Computed properties of Ni3AgCuIn3 (Pmm2)

This crystal was derived from Ni3AgCuAl3 (Pmm2; itself made from CuAl3 by substitution) by replacing Al by In.

How was it computed?
The geometry is from r2SCAN (VASP, 500 eV cutoff) under symmetry constraints. Values from PBEsol (VASP), the machine-learned potential SevenNet-0 and TM (VASP) follow a separate relaxation.

Computing times, on virtual CPUs of a shared Intel Xeon server
Method | k-points | One run
r2SCAN (VASP) | 15×6×8 | not given
r2SCAN (GPAW) | 15×6×8 | 9.2 min on 8 CPUs
PBEsol (VASP) | 15×6×8 | not given
TM (VASP) | 15×6×8 | not given
SevenNet-0 | n/a | under 1 s on 1 CPU
One run is the wall time to compute the 8-atom cell from scratch, at fixed geometry with those k-points, plus any analysis of its bands, orbitals and charges, which differs between methods.

The cell's proportions changed by 51% as it relaxed. A machine-learned potential finds that this structure, once disturbed, distorts and gains at least 41 meV per atom. The properties listed below are for a state with no moment on Ni. TM is Tao and Mo's meta-GGA, which comes from an expansion of the density matrix. The density of states is a broadened average over interpolated bands, and can be 20% or more from the value at the Fermi level itself.

What does the calculation predict?
Property | r2SCAN | PBEsol | SevenNet-0 | TM
Formation energy (eV/atom) | 0.064 | 0.041 | 0.016 | 0.025
Volume per atom (Å³) | 15.76 | 15.41 | 16.31 | 15.31
Density of states at E_F (states/eV per atom) | 0.54 | 0.55 | n/a | 0.57

It has no band gap in r2SCAN, and the states at the Fermi level are mainly Ni d.

What is known of its stability?
At 0 K, SevenNet-0 finds almost no stiffness against one strain. In r2SCAN it is unstable against its elements.

Where are the atoms?
Orthorhombic, Pmm2 (No. 25), with a = 3.257 Å, b = 5.890 Å, c = 6.571 Å
In 1b (0, 1/2, 0.430), 2h (1/2, 0.247, 0.798)
Ni 1b (0, 1/2, 0.018), 2h (1/2, 0.256, 0.215)
Cu 1a (0, 0, 0.055)
Ag 1a (0, 0, 0.469)